LaY2NC2 (P-3m1)

This crystal was built from LaSc2NO2 (P-3m1) by replacing O by C, then replacing Sc by Y.

Structure relaxed by PBEsol in our DFT code. Relaxed separately: the hybrid HSE06 (our DFT code), the machine-learned potential MACE-MPA-0 and r2SCAN (our DFT code).

Computing times, on virtual CPUs of a shared AMD EPYC server
Method | k-points | One run
PBEsol (our DFT code) | 13×13×5 | 32 s on 1 CPU
r2SCAN (our DFT code) | 13×13×5 | 24 s on 1 CPU
HSE06 (our DFT code) | 11×11×4 | 66 s on 16 CPUs
RPA@r2SCAN (VASP) | n/a | not given
MACE-MPA-0 | n/a | under 1 s on 1 CPU
One run is the wall time to compute the 6-atom cell from scratch, at fixed geometry with those k-points, plus any analysis of its bands, orbitals and charges, which differs between methods. The RPA's time for a cell covers about twenty starts of its program, on the primitive cell and several k-meshes, which count as one run.

The formation energy's elemental references include diamond-cubic C. HSE06 tends to make a metal's bands too wide and its moments too large, so a GGA is often nearer to measurement. The density of states is a broadened average over interpolated bands, and can be 20% or more from the value at the Fermi level itself.

Property | Method and value
Formation energy (eV/atom) | PBEsol gives −0.406, HSE06 gives −0.337, MACE-MPA-0 gives −0.443, r2SCAN gives −0.543
Volume per atom (Å³) | PBEsol gives 16.53, HSE06 gives 17.02, MACE-MPA-0 gives 17.24, r2SCAN gives 17.12
Bulk modulus (GPa) | MACE-MPA-0 gives 104, r2SCAN gives 122
Density of states at E_F (states/eV per atom) | PBEsol gives 1.09, HSE06 gives 0.78, r2SCAN gives 1.04
Highest phonon at Γ (cm⁻¹) | PBEsol gives 460, MACE-MPA-0 gives 410, r2SCAN gives 473

It has no band gap in PBEsol, and the states at the Fermi level are mainly C p and Y d. It has none in HSE06 either.

At 0 K, PBEsol finds no imaginary vibration at the zone centre, though MACE-MPA-0 finds it unstable, with imaginary vibration in a supercell of 24 atoms (down to 52i cm⁻¹). The RPA's numerical error is about 5 meV per atom in a crystal with a clear gap and 15 in one without, or at times three times that, so it doesn't resolve smaller differences. In RPA@r2SCAN (VASP), at the PBEsol geometry and so with some strain energy, this crystal's formation energy from the elements is −0.517 eV/atom.

The crystal is trigonal (P-3m1). Its primitive cell in extended XYZ format, in Å:
6
Lattice="3.5681 0 0 -1.784 3.09 0 0 0 8.9942" pbc="T T T"
N 0 0 4.497
C 0 2.06 7.353
C 1.784 1.03 1.641
Y 0 2.06 3.135
Y 1.784 1.03 5.859
La 0 0 0